Relaxed structures: In4Se3S

Biaxial strain was applied to In4Se3S in the (0001) plane. Positive strain is tensile. The atoms and the rest of the lattice relaxed, so that the only stress is the imposed one.

In4Se3S (P3m1), -2% biaxial strain in the (0001) plane, relaxed in PBE+D3(BJ) (VASP):
{"group": "P3m1", "cell": {"a": 3.915, "c": 16.837}, "sites": [["In", "1a", 0, 0, 0.1694], ["In", "1a", 0, 0, 0.3348], ["In", "1c", "2/3", "1/3", 0.6623], ["In", "1c", "2/3", "1/3", 0.8281], ["S", "1a", 0, 0, 0.5929], ["Se", "1a", 0, 0, 0.9085], ["Se", "1c", "2/3", "1/3", 0.0889], ["Se", "1c", "2/3", "1/3", 0.4151]]}

In4Se3S (P3m1), -1% biaxial strain in the (0001) plane, relaxed in PBE+D3(BJ) (VASP):
{"group": "P3m1", "cell": {"a": 3.955, "c": 16.727}, "sites": [["In", "1a", 0, 0, 0.1689], ["In", "1a", 0, 0, 0.3356], ["In", "1c", "2/3", "1/3", 0.6614], ["In", "1c", "2/3", "1/3", 0.8285], ["S", "1a", 0, 0, 0.5931], ["Se", "1a", 0, 0, 0.9081], ["Se", "1c", "2/3", "1/3", 0.0892], ["Se", "1c", "2/3", "1/3", 0.415]]}

In4Se3S (P3m1), +1% biaxial strain in the (0001) plane, relaxed in PBE+D3(BJ) (VASP):
{"group": "P3m1", "cell": {"a": 4.035, "c": 16.503}, "sites": [["In", "1a", 0, 0, 0.1679], ["In", "1a", 0, 0, 0.3372], ["In", "1c", "2/3", "1/3", 0.6598], ["In", "1c", "2/3", "1/3", 0.8295], ["S", "1a", 0, 0, 0.5936], ["Se", "1a", 0, 0, 0.9074], ["Se", "1c", "2/3", "1/3", 0.0898], ["Se", "1c", "2/3", "1/3", 0.4149]]}

In4Se3S (P3m1), +2% biaxial strain in the (0001) plane, relaxed in PBE+D3(BJ) (VASP):
{"group": "P3m1", "cell": {"a": 4.075, "c": 16.381}, "sites": [["In", "1a", 0, 0, 0.1673], ["In", "1a", 0, 0, 0.338], ["In", "1c", "2/3", "1/3", 0.6589], ["In", "1c", "2/3", "1/3", 0.83], ["S", "1a", 0, 0, 0.5938], ["Se", "1a", 0, 0, 0.9071], ["Se", "1c", "2/3", "1/3", 0.0901], ["Se", "1c", "2/3", "1/3", 0.4149]]}

In4Se3S (P3m1), +2% biaxial strain in the (0001) plane, other dimensions held, relaxed in PBE+D3(BJ) (VASP):
{"group": "P3m1", "cell": {"a": 4.075, "c": 16.616}, "sites": [["In", "1a", 0, 0, 0.1682], ["In", "1a", 0, 0, 0.3369], ["In", "1c", "2/3", "1/3", 0.66], ["In", "1c", "2/3", "1/3", 0.8292], ["S", "1a", 0, 0, 0.5955], ["Se", "1a", 0, 0, 0.9055], ["Se", "1c", "2/3", "1/3", 0.0917], ["Se", "1c", "2/3", "1/3", 0.413]]}
